Relaxed structures from a DFT study of Be on In's site in ZnInGaO4 (R3m)

They can include metastable forms and reference structures, such as a clean host or a free molecule. Learned potentials proposed many of the starting structures, and made any amorphous part.

A periodic cell (BeGa25In24O100Zn25, charge +3), relaxed in r2SCAN:
175
Lattice="-8.2766 -4.7785 8.5883 0 9.557 8.5883 -8.2766 4.7785 -8.5883" pbc="T T T"
Ga -8.276 6.708 -6.451
Ga -6.676 3.847 -6.055
Ga -9.878 3.851 -6.055
O -8.276 4.916 -6.031
O -6.829 3.834 -4.054
O -9.721 3.836 -4.049
Be -8.275 3.967 -3.292
In -11.548 4.71 -3.179
In -5.016 4.714 -3.161
In -13.24 1.899 -3.109
In -3.316 1.902 -3.114
In -8.275 10.583 -3.073
In -9.94 1.843 -3.04
In -6.612 1.842 -3.039
In -10.031 7.809 -3
In -6.519 7.806 -3.027
O -8.267 5.592 -2.731
O -8.274 2.888 -2.082
O -8.268 8.569 -2.105
O -11.571 2.884 -2.023
O -4.984 2.882 -2.021
O -9.486 5.907 -1.99
O -7.009 5.898 -1.995
Zn -8.278 2.831 -0.088
Zn -11.617 2.841 -0.035
Zn -4.936 2.841 -0.035
Zn -8.273 8.598 -0.036
Zn -9.9 5.7 0.145
Zn -6.649 5.701 0.134
O -9.946 1.924 0.523
O -6.605 1.925 0.525
O -11.574 4.752 0.515
O -4.976 4.75 0.518
O -9.924 7.629 0.484
O -6.623 7.63 0.492
O -8.277 10.505 0.512
O -13.311 1.915 0.581
O -3.247 1.91 0.584
O -8.272 4.708 0.552
O -9.931 5.716 2.442
O -6.617 5.715 2.445
O -11.574 8.603 2.434
O -8.276 8.59 2.448
O -4.976 8.602 2.446
Ga -11.613 -0.953 2.488
Ga -8.277 -0.954 2.489
Ga -4.945 -0.955 2.487
O -9.951 -0.002 2.469
O -6.605 -0.002 2.471
Ga -13.307 1.901 2.536
Ga -9.951 1.903 2.498
Ga -6.603 1.902 2.499
Ga -3.245 1.9 2.539
O -11.646 2.837 2.52
O -8.277 2.827 2.517
O -4.905 2.835 2.525
Ga -8.273 4.732 2.538
Ga -14.908 4.778 2.511
Ga -11.599 4.755 2.525
Ga -4.952 4.755 2.526
Ga -1.645 4.777 2.514
O -13.241 5.711 2.474
O -3.309 5.712 2.476
Ga -13.239 7.636 2.49
Ga -9.929 7.642 2.511
Ga -6.621 7.641 2.51
Ga -3.313 7.637 2.488
Ga -11.566 10.528 2.49
Ga -8.275 10.506 2.503
Ga -4.984 10.526 2.489
O -9.905 11.506 2.508
O -6.643 11.502 2.507
O -13.303 -0.003 2.6
O -3.254 -0.004 2.63
O -15.026 2.82 2.708
O -1.531 2.821 2.689
O -11.614 -0.96 4.429
O -4.955 -0.967 4.429
O -8.281 -0.933 4.429
O -9.937 7.627 4.447
O -6.62 7.625 4.447
O -13.223 7.656 4.436
O -3.328 7.654 4.436
O -11.573 10.503 4.44
O -4.981 10.503 4.44
O -13.333 1.897 4.536
O -9.959 1.907 4.462
O -6.598 1.907 4.461
O -3.209 1.902 4.546
O -14.88 4.84 4.462
O -11.589 4.766 4.469
O -8.277 4.769 4.461
O -4.964 4.764 4.471
O -1.672 4.832 4.467
O -8.277 10.47 4.457
In -8.279 -2.858 5.452
In -9.95 0.004 5.499
In -6.612 0.004 5.499
In -8.277 2.849 5.532
In -9.929 5.722 5.549
In -13.208 5.788 5.547
In -3.346 5.787 5.547
In -14.889 8.615 5.48
In -11.582 8.597 5.534
In -8.277 8.568 5.536
In -4.972 8.594 5.526
In -1.665 8.615 5.477
In -11.571 2.856 5.566
In -4.984 2.856 5.565
In -6.624 5.721 5.55
O -9.951 -1.907 6.511
O -6.61 -1.908 6.512
O -11.684 0.917 6.574
O -8.28 0.93 6.591
O -4.876 0.914 6.57
O -9.925 3.806 6.598
O -6.63 3.806 6.599
O -13.196 3.867 6.629
O -3.362 3.871 6.636
O -14.897 6.717 6.585
O -11.573 6.706 6.606
O -8.277 6.674 6.593
O -4.98 6.707 6.606
O -1.655 6.717 6.585
O -9.934 9.528 6.609
O -6.618 9.526 6.608
O -13.249 9.573 6.576
O -3.307 9.572 6.57
Zn -9.983 -1.883 8.429
Zn -6.578 -1.881 8.429
Zn -4.958 0.937 8.549
Zn -13.289 9.558 8.537
Zn -3.277 9.563 8.522
Zn -11.592 0.936 8.551
Zn -8.28 0.939 8.561
Zn -13.221 3.841 8.613
Zn -9.926 3.822 8.567
Zn -6.627 3.821 8.568
Zn -3.332 3.841 8.621
Zn -14.908 6.718 8.555
Zn -11.594 6.707 8.576
Zn -8.277 6.69 8.561
Zn -4.958 6.706 8.575
Zn -1.645 6.725 8.559
Zn -9.948 9.545 8.584
Zn -6.609 9.549 8.581
O -8.279 -2.844 8.893
O -9.937 -0.055 9.148
O -6.619 -0.054 9.148
O -11.58 2.839 9.112
O -8.277 2.842 9.114
O -4.974 2.838 9.111
O -9.941 5.739 9.109
O -6.612 5.739 9.109
O -13.267 5.76 9.12
O -3.284 5.765 9.12
O -11.645 8.634 9.131
O -8.277 8.607 9.119
O -4.909 8.636 9.134
O -14.942 8.634 9.152
O -1.625 8.643 9.156
O -8.277 0.946 11.075
Ga -8.276 2.87 11.07
O -9.937 3.817 11.054
O -6.613 3.816 11.052
Ga -9.937 5.735 11.066
Ga -6.614 5.734 11.067
O -11.601 6.693 11.059
O -8.275 6.689 11.065
O -4.95 6.691 11.058
O -8.276 2.881 13.013
O -9.943 5.736 13.006
O -6.613 5.735 13.008
O -8.279 4.787 15.102
Zn -8.282 4.729 17.025

A periodic cell (BeGa25In24O100Zn25, charge +2, atomic moments summing to 0.9 μB), relaxed in r2SCAN:
175
Lattice="-8.2766 -4.7785 8.5883 0 9.557 8.5883 -8.2766 4.7785 -8.5883" pbc="T T T"
Ga -8.288 6.703 -6.467
Ga -9.909 3.834 -6.057
O -8.312 4.91 -6.063
Ga -6.694 3.865 -6.025
O -9.772 3.794 -4.087
O -6.862 3.885 -4.055
Be -8.324 4.088 -3.283
In -11.552 4.716 -3.166
In -13.247 1.896 -3.098
In -6.636 1.896 -3.052
In -3.33 1.92 -3.113
In -5.035 4.769 -3.077
In -8.27 10.547 -3.061
In -9.947 1.857 -3.036
In -10.023 7.77 -3.007
In -6.528 7.701 -2.941
O -8.552 5.679 -2.818
O -8.303 2.946 -2.093
O -8.292 8.538 -2.064
O -11.588 2.877 -2.02
O -4.985 2.87 -2.012
O -9.762 5.793 -2.018
O -6.483 5.864 -1.892
Zn -8.256 2.885 -0.115
Zn -9.949 0.008 -0.004
Zn -11.597 2.859 -0.034
Zn -4.939 2.854 -0.032
Zn -8.274 8.6 -0.018
Zn -9.883 5.711 0.119
Zn -6.594 5.733 0.05
O -9.915 1.944 0.51
O -6.612 1.933 0.518
O -11.569 4.778 0.515
O -9.93 7.64 0.507
O -6.62 7.664 0.541
O -8.274 10.507 0.528
O -13.295 1.935 0.574
O -3.25 1.911 0.576
O -8.241 4.757 0.55
O -4.938 4.752 0.556
Ga -4.961 -0.955 2.488
Ga -11.623 -0.938 2.501
Ga -8.285 -0.946 2.489
O -13.31 0.004 2.549
O -9.954 0.012 2.471
O -6.615 0.008 2.47
Ga -13.285 1.912 2.536
Ga -9.931 1.921 2.487
Ga -6.605 1.915 2.491
Ga -3.258 1.903 2.533
O -4.916 2.841 2.522
O -11.614 2.856 2.477
O -8.265 2.859 2.502
Ga -14.909 4.754 2.531
Ga -11.588 4.766 2.519
Ga -8.258 4.765 2.532
Ga -4.946 4.766 2.527
Ga -1.641 4.777 2.522
O -13.25 5.702 2.495
O -9.924 5.727 2.457
O -6.602 5.731 2.478
O -3.293 5.724 2.506
Ga -13.247 7.626 2.496
Ga -9.932 7.647 2.52
Ga -3.309 7.646 2.508
Ga -6.617 7.65 2.521
O -11.588 8.592 2.452
O -8.283 8.596 2.477
O -4.965 8.616 2.481
Ga -11.584 10.514 2.497
Ga -8.28 10.51 2.516
Ga -4.988 10.537 2.502
O -9.926 11.483 2.486
O -6.649 11.513 2.529
O -3.28 -0.002 2.595
O -15.028 2.804 2.66
O -1.54 2.823 2.67
O -4.961 -0.968 4.432
O -11.643 -0.93 4.442
O -8.285 -0.935 4.429
O -9.939 1.924 4.447
O -13.236 7.643 4.445
O -11.587 10.497 4.447
O -4.994 10.525 4.448
O -13.272 1.939 4.485
O -6.603 1.914 4.456
O -3.233 1.91 4.52
O -14.894 4.759 4.493
O -11.576 4.777 4.463
O -8.274 4.786 4.466
O -4.961 4.77 4.475
O -1.662 4.811 4.477
O -9.943 7.635 4.461
O -6.623 7.64 4.462
O -3.327 7.658 4.455
O -8.288 10.484 4.467
In -8.286 -2.86 5.462
In -9.95 0.016 5.486
In -6.615 0.007 5.495
In -8.276 2.862 5.53
In -6.625 5.732 5.549
In -13.219 5.757 5.54
In -14.895 8.607 5.495
In -11.592 8.595 5.545
In -8.282 8.583 5.541
In -4.981 8.617 5.533
In -1.666 8.612 5.491
In -11.566 2.866 5.553
In -4.983 2.86 5.557
In -9.93 5.731 5.553
In -3.339 5.78 5.551
O -9.955 -1.897 6.506
O -6.618 -1.906 6.51
O -11.604 0.943 6.583
O -8.272 0.938 6.588
O -4.893 0.923 6.566
O -9.918 3.818 6.601
O -6.628 3.813 6.6
O -13.182 3.877 6.635
O -3.359 3.863 6.63
O -14.9 6.702 6.591
O -11.585 6.702 6.609
O -8.278 6.686 6.6
O -4.981 6.714 6.603
O -1.651 6.702 6.592
O -9.941 9.537 6.613
O -13.259 9.565 6.594
O -6.633 9.56 6.602
O -3.311 9.578 6.576
Zn -9.991 -1.871 8.427
Zn -6.575 -1.881 8.432
Zn -4.965 0.936 8.542
Zn -3.292 9.561 8.529
Zn -11.581 0.95 8.552
Zn -8.27 0.936 8.558
Zn -13.22 3.844 8.608
Zn -9.93 3.822 8.568
Zn -6.63 3.817 8.568
Zn -3.336 3.832 8.608
Zn -14.908 6.72 8.566
Zn -11.6 6.713 8.579
Zn -8.282 6.693 8.565
Zn -4.969 6.701 8.571
Zn -1.654 6.698 8.568
Zn -13.293 9.567 8.568
Zn -6.621 9.562 8.569
O -8.286 -2.846 8.872
O -11.581 2.85 9.133
O -8.281 2.839 9.121
O -4.979 2.834 9.118
O -9.947 5.739 9.117
O -6.622 5.734 9.114
O -3.307 5.749 9.122
O -13.267 5.764 9.136
O -11.635 8.637 9.134
O -8.283 8.61 9.119
O -4.935 8.629 9.129
O -1.647 8.62 9.147
O -6.615 -0.052 9.154
O -9.927 -0.045 9.154
O -14.952 8.629 9.162
O -8.267 0.942 11.086
Ga -8.276 2.866 11.081
O -9.931 3.823 11.07
O -6.617 3.816 11.059
Ga -9.942 5.741 11.075
Ga -6.623 5.734 11.073
O -11.601 6.706 11.072
O -8.28 6.695 11.066
O -4.962 6.691 11.059
O -8.278 2.865 13.026
O -9.949 5.739 13.015
O -6.621 5.729 13.016
O -8.284 4.782 15.114
Zn -8.294 4.719 17.045

A periodic cell (BeGa9In8O36Zn9, charge -1), relaxed in r2SCAN:
63
Lattice="-4.966 -8.6013 0 4.966 -8.6013 0 -1.6553 -4.7785 8.5883" pbc="T T T"
O -3.324 -9.551 0.546
O 1.657 -6.695 0.533
O -0.026 -15.299 0.567
O -1.684 -12.44 0.587
O 1.644 -12.419 0.592
O -0.006 -9.532 0.588
O 3.304 -9.533 0.569
O -1.666 -6.703 0.572
O 0.002 -3.812 0.572
O 0.001 -17.204 2.534
Ga -0.008 -15.272 2.507
O -1.654 -14.337 2.542
O 1.636 -14.334 2.531
Ga -1.667 -12.425 2.546
Ga 1.647 -12.421 2.549
O -3.308 -11.452 2.542
O -0.012 -11.466 2.525
O 3.297 -11.455 2.534
Ga -3.3 -9.564 2.504
Ga -0.009 -9.553 2.547
Ga 3.288 -9.563 2.508
O -1.671 -8.616 2.544
O 1.654 -8.607 2.539
Ga -1.66 -6.69 2.519
Ga 1.65 -6.69 2.513
O 0.002 -5.739 2.459
Ga -0.004 -3.823 2.518
O -3.336 -15.281 4.442
O -4.976 -12.447 4.437
O -1.645 -6.675 4.439
O -1.442 -18.026 4.463
Be -0.001 -17.203 4.473
O -0.01 -15.547 4.464
O -1.673 -12.43 4.488
O 1.658 -12.429 4.489
O -0.006 -9.545 4.489
O -3.533 -9.432 4.468
In -1.648 -14.403 5.548
In 1.628 -14.402 5.545
In -0.014 -11.464 5.539
In -3.37 -11.417 5.548
In 3.354 -11.415 5.543
In -1.733 -8.58 5.548
In 1.714 -8.577 5.55
In -0.008 -5.733 5.565
O -3.311 -13.368 6.585
O -0.011 -13.39 6.577
O -1.68 -10.501 6.589
O 1.657 -10.501 6.575
O -0.013 -7.656 6.586
O -1.677 -4.768 6.578
O -1.856 -16.133 6.692
O -4.978 -10.721 6.676
O -3.14 -7.534 6.676
Zn -0.015 -19.09 8.546
Zn 1.626 -16.248 8.545
Zn -3.313 -13.379 8.531
Zn -0.013 -13.393 8.55
Zn 3.302 -13.375 8.521
Zn 1.656 -10.504 8.545
Zn -0.004 -7.647 8.532
Zn -1.663 -16.251 8.57
Zn -1.681 -10.501 8.572

A periodic cell (BeGa9In8O36Zn9, charge +1), relaxed in r2SCAN:
63
Lattice="-4.966 -8.6013 0 4.966 -8.6013 0 -1.6553 -4.7785 8.5883" pbc="T T T"
Zn -1.677 -8.543 0.046
Zn -0.012 -5.701 0.031
Zn 3.316 -11.469 0.116
O 0.004 -15.228 0.286
O -3.346 -9.552 0.505
O -0.002 -9.592 0.505
O 1.643 -12.458 0.615
O -1.653 -12.434 0.605
O 3.233 -9.515 0.613
O 1.675 -6.697 0.558
O -1.726 -6.588 0.576
O 0.091 -3.804 0.639
Ga 0.003 -15.288 2.135
O -0.042 -17.125 2.36
Ga -3.345 -9.452 2.434
O -1.659 -8.572 2.39
O 3.292 -11.463 2.522
Ga -0.032 -9.56 2.507
Ga 1.672 -6.673 2.536
O 0.021 -5.715 2.5
O -1.549 -14.384 2.628
Ga 1.628 -12.455 2.566
Ga -1.651 -12.411 2.567
O -0.005 -11.464 2.566
Ga 3.287 -9.524 2.561
O 1.608 -8.583 2.613
Ga -1.659 -6.664 2.552
Ga 0.027 -3.783 2.567
O 1.539 -14.42 2.698
O -3.279 -11.336 2.681
O -3.386 -9.15 4.442
O -1.62 -18.132 4.496
O -3.288 -15.222 4.497
O -1.718 -12.45 4.518
O 1.627 -12.497 4.499
O -4.968 -12.383 4.495
O -0.119 -9.551 4.471
O -1.58 -6.687 4.469
O 0.619 -16.682 4.853
In 1.626 -8.604 5.4
In -0.045 -11.493 5.489
In 3.263 -11.457 5.518
In -3.38 -11.355 5.516
In 1.719 -14.451 5.578
In -0.006 -5.691 5.581
Be -0.542 -17.462 5.653
In -1.776 -14.321 5.686
In -1.61 -8.531 5.704
O -5.033 -10.246 6.438
O -1.504 -16.356 6.468
O -0.015 -13.51 6.512
O 1.579 -10.493 6.523
O -1.715 -10.514 6.611
O 0.164 -7.611 6.608
O -1.64 -4.701 6.576
O -3.36 -13.275 6.665
O -2.815 -7.377 6.903
Zn -4.928 -10.424 8.37
Zn -1.628 -16.289 8.499
Zn -4.946 -16.23 8.548
Zn 3.232 -13.463 8.501
Zn -0.017 -13.39 8.53
Zn 1.585 -10.459 8.458

A periodic cell (BeGa9In8O36Zn9, charge +3), relaxed in HSE06:
63
Lattice="-4.966 -8.6013 0 4.966 -8.6013 0 -1.6553 -4.7785 8.5883" pbc="T T T"
Zn -1.701 -8.562 0.045
Zn 0.048 -11.462 0.178
Zn 3.284 -11.451 0.195
O 0.013 -15.221 0.286
O -1.651 -12.412 0.526
O 0.021 -9.506 0.53
O 1.684 -6.679 0.54
O -0.009 -3.822 0.544
O 1.669 -12.489 0.619
O -3.34 -9.565 0.561
O 3.303 -9.515 0.56
O -1.716 -6.63 0.599
Ga 0.004 -15.242 2.12
O -0.002 -11.453 2.45
O 0.003 -17.056 2.481
Ga -1.661 -12.411 2.501
O -3.309 -11.453 2.537
O 3.325 -11.432 2.496
Ga -3.353 -9.53 2.521
Ga -0.007 -9.529 2.481
Ga 3.359 -9.5 2.542
O -1.686 -8.595 2.523
Ga -1.695 -6.688 2.541
Ga 1.696 -6.683 2.506
Ga 0.015 -3.835 2.532
O -1.568 -14.359 2.592
Ga 1.652 -12.423 2.555
O 1.681 -8.588 2.636
O 0.013 -5.777 2.553
O 1.526 -14.38 2.745
O -0.048 -9.563 4.412
O -1.438 -18.094 4.509
O -4.971 -12.464 4.474
O -1.648 -12.398 4.461
O 1.668 -12.34 4.463
O -3.497 -9.494 4.5
O -1.721 -6.719 4.531
O -3.199 -15.276 4.553
Be 0.014 -17.931 5.248
In 1.656 -8.637 5.319
In -1.691 -8.642 5.446
In 1.745 -14.189 5.495
In -3.318 -11.467 5.486
In 3.333 -11.451 5.533
In -0.014 -11.412 5.51
In -1.75 -14.175 5.623
In 0.006 -5.749 5.556
O 0.03 -16.34 5.901
O -4.943 -10.425 6.44
O 0.026 -13.385 6.465
O 1.666 -10.424 6.478
O -0.007 -7.68 6.523
O -1.151 -16.029 6.619
O 1.245 -16.04 6.602
O -3.357 -13.326 6.648
O -1.694 -10.474 6.563
O -1.635 -4.756 6.577
Zn -4.905 -10.448 8.375
Zn 1.599 -10.441 8.429
Zn 0.022 -13.361 8.513
Zn -0.013 -7.641 8.519
Zn -1.648 -4.804 8.525
Zn -1.674 -10.51 8.575

A periodic cell (BeGa9In8O36Zn9, charge +1), relaxed in HSE06:
63
Lattice="-4.966 -8.6013 0 4.966 -8.6013 0 -1.6553 -4.7785 8.5883" pbc="T T T"
Zn -1.697 -8.567 0.018
Zn -1.612 -2.858 0.049
Zn 0.059 -11.466 0.077
O 0.015 -15.222 0.276
O 0.001 -9.528 0.546
O 1.703 -6.682 0.548
O -1.636 -12.419 0.554
O 1.688 -12.446 0.591
O -3.34 -9.552 0.582
O 3.3 -9.502 0.588
O -1.712 -6.63 0.566
O 0.071 -3.832 0.592
Ga 0.004 -15.251 2.108
O -0.02 -17.057 2.486
Ga -1.638 -12.403 2.512
O 0.022 -11.455 2.497
O 3.324 -11.47 2.499
Ga -0.022 -9.535 2.515
Ga 3.328 -9.53 2.53
O -1.685 -8.588 2.499
Ga -1.68 -6.677 2.536
Ga 1.694 -6.681 2.511
O 0.022 -5.761 2.495
Ga 0.036 -3.825 2.527
O -1.548 -14.357 2.596
O 1.543 -14.391 2.645
Ga 1.665 -12.446 2.554
O -3.278 -11.422 2.575
Ga -3.355 -9.501 2.569
O 1.652 -8.593 2.607
O -1.518 -18.184 4.456
O -3.236 -15.248 4.471
O 1.65 -12.474 4.493
O -4.944 -12.446 4.461
O -1.654 -12.414 4.464
O -0.07 -9.546 4.453
O -3.548 -9.428 4.517
O -1.654 -6.659 4.463
Be -0.085 -17.76 5.267
In 1.679 -8.619 5.375
In -0.014 -11.452 5.499
In 3.319 -11.473 5.5
In -3.332 -11.409 5.487
In 0.02 -5.743 5.536
In -1.721 -14.249 5.578
In -1.696 -8.575 5.575
O -0.469 -16.19 5.702
In 1.746 -14.335 5.684
O -4.989 -10.355 6.427
O -0.009 -13.418 6.535
O 1.64 -10.485 6.49
O -1.669 -16.229 6.596
O -3.333 -13.314 6.62
O -1.675 -10.516 6.585
O 0.119 -7.647 6.554
O -1.581 -4.711 6.59
O -2.922 -7.436 6.774
Zn -4.905 -10.414 8.358
Zn 1.605 -10.44 8.428
Zn 0.009 -7.62 8.523
Zn -1.654 -4.821 8.525
Zn 0 -13.373 8.551
Zn -1.661 -10.504 8.586

A periodic cell (BeGa9In8O36Zn9, charge -1), relaxed in HSE06:
63
Lattice="-4.966 -8.6013 0 4.966 -8.6013 0 -1.6553 -4.7785 8.5883" pbc="T T T"
Zn -0.003 -17.201 0.014
O 0.013 -15.276 0.546
O -1.635 -12.41 0.537
O -3.297 -9.565 0.547
O -0.003 -9.582 0.537
O 3.304 -9.577 0.545
O -1.649 -6.678 0.523
O 1.637 -6.68 0.544
O -0.008 -3.835 0.523
O 1.646 -12.42 0.585
O 0.002 -17.204 2.446
O 1.643 -8.581 2.449
Ga 0.009 -15.29 2.548
O -1.679 -14.334 2.45
O 1.694 -14.338 2.473
Ga -1.654 -12.427 2.527
Ga 1.665 -12.429 2.546
O -3.321 -11.505 2.45
O 0.003 -11.469 2.526
O 3.333 -11.499 2.473
Ga -3.305 -9.56 2.535
Ga 0.004 -9.556 2.527
Ga 3.314 -9.564 2.548
O -1.629 -8.573 2.452
Ga -1.649 -6.687 2.516
Ga 1.655 -6.689 2.521
O 0.001 -5.734 2.547
Ga 0.001 -3.829 2.516
O 0.003 -15.133 4.405
O -3.166 -9.64 4.389
O 3.173 -9.639 4.405
O -3.291 -15.303 4.496
O -4.965 -12.405 4.503
O -1.664 -12.435 4.468
O 1.669 -12.432 4.48
O 0.005 -9.544 4.468
O -1.671 -6.7 4.503
In -1.606 -14.378 5.524
In 1.607 -14.381 5.538
In 0.002 -11.469 5.509
In -3.326 -11.405 5.516
In 3.327 -11.403 5.537
In -1.718 -8.618 5.516
In 1.718 -8.622 5.524
In -0.002 -5.732 5.564
Be -0.002 -17.2 6.328
O -1.417 -16.383 6.574
O -3.296 -13.371 6.584
O -0.004 -13.368 6.613
O -1.65 -10.515 6.587
O 1.645 -10.514 6.613
O -4.962 -10.232 6.583
O -3.551 -7.787 6.583
O 0 -7.66 6.584
O -1.671 -4.768 6.6
Zn -1.655 -10.513 8.541
Zn 0.001 -19.096 8.569
Zn -1.641 -16.256 8.55
Zn 1.64 -16.258 8.569
Zn -3.304 -13.379 8.568
Zn -0.001 -13.38 8.587
Zn 1.655 -10.512 8.587
Zn 0.002 -7.652 8.569

A periodic cell (BeGa9In8O36Zn9, net moment 1 μB), relaxed in HSE06:
63
Lattice="-4.966 -8.6013 0 4.966 -8.6013 0 -1.6553 -4.7785 8.5883" pbc="T T T"
Zn 3.301 -5.744 0.021
Zn 1.638 -2.872 0.018
O 3.32 -9.567 0.448
O 0.018 -15.286 0.544
O -1.641 -12.415 0.525
O 0.013 -9.578 0.537
O -1.653 -6.68 0.522
O -0.028 -3.844 0.547
O 1.654 -12.413 0.575
O -3.289 -9.557 0.561
O 1.63 -6.704 0.557
O -1.685 -14.34 2.445
O -3.327 -11.51 2.442
Ga 3.348 -9.546 2.362
O -0.002 -17.211 2.472
Ga 0.01 -15.283 2.543
O 1.696 -14.325 2.476
Ga -1.661 -12.432 2.52
Ga 1.664 -12.419 2.546
O 0 -11.471 2.523
O 3.322 -11.441 2.49
Ga -3.288 -9.565 2.535
Ga 0.016 -9.562 2.53
O -1.609 -8.578 2.462
O 1.691 -8.623 2.478
Ga -1.646 -6.689 2.516
Ga 1.656 -6.706 2.531
Ga -0.008 -3.825 2.529
O 0.005 -5.737 2.564
O -0.007 -15.141 4.397
O -3.168 -9.651 4.387
O 3.166 -9.628 4.376
O -3.297 -15.338 4.51
O -4.99 -12.392 4.511
O -1.669 -12.437 4.457
O 1.693 -12.404 4.487
O 0.044 -9.538 4.484
O -1.678 -6.708 4.505
In -1.613 -14.377 5.5
In 1.596 -14.397 5.516
In -0.005 -11.471 5.495
In -3.323 -11.414 5.507
In -1.734 -8.626 5.508
In -0.005 -5.739 5.54
In 3.324 -11.475 5.631
In 1.648 -8.585 5.647
Be 0.002 -17.191 6.386
O -1.432 -16.412 6.557
O -3.305 -13.378 6.572
O -0.006 -13.368 6.58
O -1.65 -10.517 6.585
O 1.662 -10.51 6.615
O -5.004 -10.227 6.557
O -3.565 -7.798 6.577
O -0.045 -7.648 6.616
O -1.673 -4.804 6.598
Zn -0.017 -13.375 8.535
Zn -1.655 -10.52 8.544
Zn -3.313 -7.673 8.542
Zn 0.006 -19.095 8.581
Zn -1.646 -16.253 8.567
Zn -6.583 -13.372 8.574
Zn -3.293 -13.379 8.562

A periodic cell (BeGa9In8O36Zn9, charge +3), relaxed in DD-RSH-CAM:
63
Lattice="-4.966 -8.6013 0 4.966 -8.6013 0 -1.6553 -4.7785 8.5883" pbc="T T T"
Zn -1.7 -8.562 0.053
Zn 0.05 -11.46 0.202
Zn 3.282 -11.45 0.225
O 0.013 -15.22 0.294
O -1.652 -12.411 0.537
O 0.02 -9.505 0.55
O 1.682 -6.679 0.547
O 1.669 -12.487 0.632
O -3.336 -9.564 0.568
O 3.303 -9.514 0.571
O -1.712 -6.631 0.604
O -0.008 -3.824 0.56
Ga 0.003 -15.243 2.117
O 0.003 -17.059 2.465
Ga -1.665 -12.414 2.501
O -3.309 -11.453 2.534
O -0.003 -11.455 2.452
O 3.324 -11.432 2.495
Ga -3.355 -9.531 2.519
Ga -0.007 -9.528 2.483
Ga 3.361 -9.498 2.544
O -1.689 -8.595 2.532
Ga -1.696 -6.688 2.54
Ga 1.695 -6.682 2.505
Ga 0.018 -3.837 2.536
O -1.571 -14.362 2.576
Ga 1.65 -12.429 2.558
O 1.684 -8.586 2.639
O 0.012 -5.78 2.558
O 1.529 -14.382 2.72
O -0.046 -9.566 4.402
O -1.436 -18.098 4.506
O -4.969 -12.465 4.469
O -1.651 -12.403 4.457
O 1.67 -12.352 4.458
O -3.5 -9.5 4.498
O -1.73 -6.716 4.531
O -3.196 -15.281 4.554
Be 0.014 -17.934 5.251
In 1.647 -8.643 5.306
In -1.683 -8.645 5.425
In 1.754 -14.182 5.518
In -3.318 -11.468 5.482
In 3.332 -11.452 5.519
In -0.013 -11.413 5.495
In -1.756 -14.171 5.628
In 0.007 -5.746 5.551
O 0.032 -16.347 5.918
O -4.945 -10.437 6.429
O 0.023 -13.376 6.451
O -1.691 -10.471 6.543
O 1.665 -10.425 6.464
O -0.012 -7.675 6.508
O -1.129 -16.009 6.616
O 1.222 -16.028 6.593
O -3.357 -13.326 6.64
O -1.628 -4.751 6.575
Zn -4.91 -10.448 8.379
Zn 1.603 -10.441 8.428
Zn 0.021 -13.361 8.523
Zn -0.014 -7.642 8.524
Zn -1.645 -4.799 8.533
Zn -1.672 -10.507 8.578

A periodic cell (BeGa9In8O36Zn9, charge +2, net moment 1 μB), relaxed in DD-RSH-CAM:
63
Lattice="-4.966 -8.6013 0 4.966 -8.6013 0 -1.6553 -4.7785 8.5883" pbc="T T T"
Zn -1.704 -8.559 0.033
Zn 0.048 -11.456 0.096
Zn 3.329 -11.459 0.215
O 0.009 -15.225 0.286
O -1.643 -12.411 0.542
O 0.002 -9.513 0.548
O 1.683 -6.671 0.547
O 1.67 -12.458 0.601
O -3.336 -9.554 0.584
O 3.308 -9.508 0.592
O -1.711 -6.63 0.582
O 0.046 -3.835 0.594
Ga -0.004 -15.248 2.113
O -0.008 -17.057 2.469
Ga -1.65 -12.404 2.508
Ga 1.644 -12.439 2.548
O 0.006 -11.454 2.47
O 3.317 -11.458 2.488
Ga -0.007 -9.531 2.497
Ga 3.339 -9.506 2.546
O -1.685 -8.59 2.532
Ga -1.695 -6.68 2.531
Ga 1.685 -6.679 2.511
O 0.006 -5.771 2.536
Ga 0.03 -3.836 2.54
O -1.568 -14.354 2.563
O 1.536 -14.381 2.647
O -3.293 -11.433 2.561
Ga -3.355 -9.51 2.552
O 1.669 -8.581 2.583
O -0.016 -9.554 4.425
O -1.494 -18.153 4.471
O -3.231 -15.256 4.499
O -4.963 -12.455 4.463
O -1.656 -12.414 4.466
O 1.653 -12.43 4.472
O -3.521 -9.448 4.517
O -1.724 -6.685 4.492
Be -0.05 -17.806 5.283
In 1.701 -8.611 5.381
In 3.32 -11.467 5.503
In -3.334 -11.425 5.483
In -0.008 -11.439 5.488
In -1.67 -8.623 5.455
In -0.001 -5.745 5.525
In 1.716 -14.272 5.596
In -1.759 -14.204 5.624
O -0.23 -16.282 5.831
O -4.978 -10.409 6.42
O -1.48 -16.138 6.539
O 0.001 -13.418 6.504
O -1.673 -10.496 6.544
O 1.651 -10.46 6.473
O 0.04 -7.656 6.524
O -3.369 -13.309 6.621
O -1.625 -4.75 6.569
O -3.038 -7.466 6.79
Zn -4.918 -10.432 8.365
Zn 1.603 -10.444 8.431
Zn 0.006 -7.628 8.534
Zn -1.647 -4.804 8.528
Zn 0.012 -13.361 8.563
Zn -1.666 -10.506 8.575
